Relaxed structures: InGaNAs

In InGaNAs, a fraction x of the N atoms was replaced by P. Every composition used one cell of 8 atoms with 2 of these sites, and the atoms and the lattice relaxed.

InGaNAs (Pmn21), relaxed in AM05 (VASP):
{"group": "Pmn2_1", "cell": {"a": 3.755, "b": 6.451, "c": 6.162}, "sites": [["As", "2a", 0, 0.0802, 0.3533], ["Ga", "2a", 0, 0.1261, 0.9642], ["In", "2a", 0, 0.4469, 0.5369], ["N", "2a", 0, 0.4195, 0.8955]]}

InGaNAs (Pmn21), relaxed in MS1 (VASP):
{"group": "Pmn2_1", "cell": {"a": 3.788, "b": 6.445, "c": 6.202}, "sites": [["As", "2a", 0, 0.0744, 0.3538], ["Ga", "2a", 0, 0.1299, 0.9675], ["In", "2a", 0, 0.4425, 0.5341], ["N", "2a", 0, 0.4222, 0.8946]]}

InGaNAs (Pmn21), relaxed in HSEsol (our DFT code):
{"group": "Pmn2_1", "cell": {"a": 3.72, "b": 6.407, "c": 6.112}, "sites": [["As", "2a", 0, 0.0812, 0.3538], ["Ga", "2a", 0, 0.1263, 0.9641], ["In", "2a", 0, 0.4476, 0.5371], ["N", "2a", 0, 0.4199, 0.8951]]}

In2Ga2PNAs2 (Pm), relaxed in r2SCAN (our DFT code):
{"group": "Pm", "cell": {"a": 6.466, "b": 3.923, "c": 6.751, "beta": 90.04}, "sites": [["As", "1a", 0.3539, 0, 0.9184], ["As", "1b", 0.859, 0.5, 0.0691], ["Ga", "1a", 0.9765, 0, 0.8767], ["Ga", "1b", 0.4815, 0.5, 0.0856], ["In", "1a", 0.5534, 0, 0.5857], ["In", "1b", 0.9939, 0.5, 0.4515], ["N", "1a", 0.8919, 0, 0.597], ["P", "1b", 0.39, 0.5, 0.4159]]}

In2Ga2PNAs2 (Pm), relaxed in PBEsol (our DFT code):
{"group": "Pm", "cell": {"a": 6.445, "b": 3.912, "c": 6.734, "beta": 90.06}, "sites": [["As", "1a", 0.6464, 0, 0.918], ["As", "1b", 0.1406, 0.5, 0.0699], ["Ga", "1a", 0.0243, 0, 0.8761], ["Ga", "1b", 0.519, 0.5, 0.0861], ["In", "1a", 0.446, 0, 0.5855], ["In", "1b", 0.006, 0.5, 0.4516], ["N", "1a", 0.1078, 0, 0.5957], ["P", "1b", 0.61, 0.5, 0.417]]}

In2Ga2PNAs2 (Pm), relaxed in AM05 (VASP):
{"group": "Pm", "cell": {"a": 6.449, "b": 3.92, "c": 6.746, "beta": 90.03}, "sites": [["As", "1a", 0.6461, 0, 0.9184], ["As", "1b", 0.1405, 0.5, 0.0695], ["Ga", "1a", 0.0244, 0, 0.8757], ["Ga", "1b", 0.5189, 0.5, 0.0864], ["In", "1a", 0.4467, 0, 0.5856], ["In", "1b", 0.0059, 0.5, 0.4512], ["N", "1a", 0.108, 0, 0.5961], ["P", "1b", 0.6096, 0.5, 0.417]]}

In2Ga2PNAs2 (Pm), relaxed in MS1 (VASP):
{"group": "Pm", "cell": {"a": 6.484, "b": 3.95, "c": 6.779, "beta": 90.0}, "sites": [["As", "1a", 0.6456, 0, 0.9168], ["As", "1b", 0.1425, 0.5, 0.0702], ["Ga", "1a", 0.0245, 0, 0.8769], ["Ga", "1b", 0.5234, 0.5, 0.0851], ["In", "1a", 0.4452, 0, 0.5844], ["In", "1b", 0.0046, 0.5, 0.4527], ["N", "1a", 0.1061, 0, 0.5981], ["P", "1b", 0.608, 0.5, 0.4158]]}

In2Ga2PNAs2 (Pm), relaxed in HSEsol (our DFT code):
{"group": "Pm", "cell": {"a": 6.408, "b": 3.888, "c": 6.691, "beta": 90.03}, "sites": [["As", "1a", 0.6458, 0, 0.9177], ["As", "1b", 0.1403, 0.5, 0.0703], ["Ga", "1a", 0.024, 0, 0.876], ["Ga", "1b", 0.5188, 0.5, 0.0857], ["In", "1a", 0.4458, 0, 0.5853], ["In", "1b", 0.0064, 0.5, 0.452], ["N", "1a", 0.1083, 0, 0.5958], ["P", "1b", 0.6106, 0.5, 0.4172]]}

InGaPAs (Pmn21), relaxed in r2SCAN (our DFT code):
{"group": "Pmn2_1", "cell": {"a": 4.079, "b": 7.07, "c": 6.71}, "sites": [["As", "2a", 0, 0.0699, 0.3627], ["Ga", "2a", 0, 0.0855, 0.9935], ["In", "2a", 0, 0.4172, 0.5071], ["P", "2a", 0, 0.4025, 0.8867]]}

InGaPAs (Pmn21), relaxed in PBEsol (our DFT code):
{"group": "Pmn2_1", "cell": {"a": 4.067, "b": 7.044, "c": 6.686}, "sites": [["As", "2a", 0, 0.0699, 0.3629], ["Ga", "2a", 0, 0.0856, 0.9935], ["In", "2a", 0, 0.4173, 0.5071], ["P", "2a", 0, 0.4031, 0.8865]]}

InGaPAs (Pmn21), relaxed in MS1 (VASP):
{"group": "Pmn2_1", "cell": {"a": 4.089, "b": 7.085, "c": 6.737}, "sites": [["As", "2a", 0, 0.0718, 0.3628], ["Ga", "2a", 0, 0.0848, 0.993], ["In", "2a", 0, 0.4188, 0.5078], ["P", "2a", 0, 0.4019, 0.8864]]}
